Relaxed structures: CsFeO2

In CsFeO2, every Fe atom was replaced by Cr, Mn, Co or Ga. Each began in the structure of CsFeO2, and the atoms and the lattice relaxed within its symmetry.

CsFeO2 (Fd-3m), spin-polarized, not the ground state, unstable to distortion according to a learned potential, relaxed in r2SCAN (our DFT code):
{"group": "Fd-3m", "origin": 2, "cell": {"a": 8.602}, "sites": [["Cs", "8a", 0.125, 0.125, 0.125], ["Fe", "8b", 0.125, 0.125, 0.625], ["O", "16d", 0, 0, 0.5]]}

CsFeO2 (Fd-3m), spin-polarized, not the ground state, unstable to distortion according to a learned potential, relaxed in PBEsol (our DFT code) (doubtful):
{"group": "Fd-3m", "origin": 2, "cell": {"a": 8.304}, "sites": [["Cs", "8a", 0.125, 0.125, 0.125], ["Fe", "8b", 0.125, 0.125, 0.625], ["O", "16d", 0, 0, 0.5]]}

CsFeO2 (Fd-3m), spin-polarized, not the ground state, unstable to distortion according to a learned potential, relaxed in r2SCAN+rVV10 (our DFT code):
{"group": "Fd-3m", "origin": 2, "cell": {"a": 8.569}, "sites": [["Cs", "8a", 0.125, 0.125, 0.125], ["Fe", "8b", 0.125, 0.125, 0.625], ["O", "16d", 0, 0, 0.5]]}

CsCrO2 (Fd-3m), spin-polarized, unstable to distortion according to a learned potential, relaxed in PBEsol (our DFT code):
{"group": "Fd-3m", "origin": 2, "cell": {"a": 8.468}, "sites": [["Cr", "8b", 0.125, 0.125, 0.625], ["Cs", "8a", 0.125, 0.125, 0.125], ["O", "16d", 0, 0, 0.5]]}

CsCrO2 (Fd-3m), spin-polarized, unstable to distortion according to a learned potential, relaxed in r2SCAN+rVV10 (our DFT code):
{"group": "Fd-3m", "origin": 2, "cell": {"a": 8.499}, "sites": [["Cr", "8b", 0.125, 0.125, 0.625], ["Cs", "8a", 0.125, 0.125, 0.125], ["O", "16d", 0, 0, 0.5]]}

CsCrO2 (Fd-3m), spin-polarized, unstable to distortion according to a learned potential, relaxed in LDA (CP2K):
{"group": "Fd-3m", "origin": 2, "cell": {"a": 8.382}, "sites": [["Cr", "8b", 0.125, 0.125, 0.625], ["Cs", "8a", 0.125, 0.125, 0.125], ["O", "16d", 0, 0, 0.5]]}

CsMnO2 (Fd-3m), spin-polarized, unstable to distortion according to a learned potential, relaxed in PBEsol (our DFT code):
{"group": "Fd-3m", "origin": 2, "cell": {"a": 8.507}, "sites": [["Cs", "8a", 0.125, 0.125, 0.125], ["Mn", "8b", 0.125, 0.125, 0.625], ["O", "16d", 0, 0, 0.5]]}

CsMnO2 (Fd-3m), spin-polarized, unstable to distortion according to a learned potential, relaxed in r2SCAN+rVV10 (our DFT code):
{"group": "Fd-3m", "origin": 2, "cell": {"a": 8.534}, "sites": [["Cs", "8a", 0.125, 0.125, 0.125], ["Mn", "8b", 0.125, 0.125, 0.625], ["O", "16d", 0, 0, 0.5]]}

CsMnO2 (Fd-3m), spin-polarized, unstable to distortion according to a learned potential, relaxed in LDA (CP2K):
{"group": "Fd-3m", "origin": 2, "cell": {"a": 8.416}, "sites": [["Cs", "8a", 0.125, 0.125, 0.125], ["Mn", "8b", 0.125, 0.125, 0.625], ["O", "16d", 0, 0, 0.5]]}

CsCoO2 (Fd-3m), spin-polarized, unstable to distortion according to a learned potential, relaxed in r2SCAN (our DFT code):
{"group": "Fd-3m", "origin": 2, "cell": {"a": 8.466}, "sites": [["Co", "8b", 0.125, 0.125, 0.625], ["Cs", "8a", 0.125, 0.125, 0.125], ["O", "16d", 0, 0, 0.5]]}

CsCoO2 (Fd-3m), spin-polarized, unstable to distortion according to a learned potential, relaxed in PBEsol (our DFT code) (doubtful):
{"group": "Fd-3m", "origin": 2, "cell": {"a": 8.232}, "sites": [["Co", "8b", 0.125, 0.125, 0.625], ["Cs", "8a", 0.125, 0.125, 0.125], ["O", "16d", 0, 0, 0.5]]}

CsCoO2 (Fd-3m), spin-polarized, unstable to distortion according to a learned potential, relaxed in r2SCAN+rVV10 (our DFT code):
{"group": "Fd-3m", "origin": 2, "cell": {"a": 8.431}, "sites": [["Co", "8b", 0.125, 0.125, 0.625], ["Cs", "8a", 0.125, 0.125, 0.125], ["O", "16d", 0, 0, 0.5]]}

CsGaO2 (Fd-3m), unstable to distortion according to a learned potential, relaxed in r2SCAN (our DFT code):
{"group": "Fd-3m", "origin": 2, "cell": {"a": 8.409}, "sites": [["Cs", "8a", 0.125, 0.125, 0.125], ["Ga", "8b", 0.125, 0.125, 0.625], ["O", "16d", 0, 0, 0.5]]}

CsGaO2 (Fd-3m), unstable to distortion according to a learned potential, relaxed in PBEsol (our DFT code):
{"group": "Fd-3m", "origin": 2, "cell": {"a": 8.401}, "sites": [["Cs", "8a", 0.125, 0.125, 0.125], ["Ga", "8b", 0.125, 0.125, 0.625], ["O", "16d", 0, 0, 0.5]]}

CsGaO2 (Fd-3m), unstable to distortion according to a learned potential, relaxed in r2SCAN+rVV10 (our DFT code):
{"group": "Fd-3m", "origin": 2, "cell": {"a": 8.377}, "sites": [["Cs", "8a", 0.125, 0.125, 0.125], ["Ga", "8b", 0.125, 0.125, 0.625], ["O", "16d", 0, 0, 0.5]]}

CsGaO2 (Fd-3m), unstable to distortion according to a learned potential, relaxed in LDA (CP2K):
{"group": "Fd-3m", "origin": 2, "cell": {"a": 8.349}, "sites": [["Cs", "8a", 0.125, 0.125, 0.125], ["Ga", "8b", 0.125, 0.125, 0.625], ["O", "16d", 0, 0, 0.5]]}
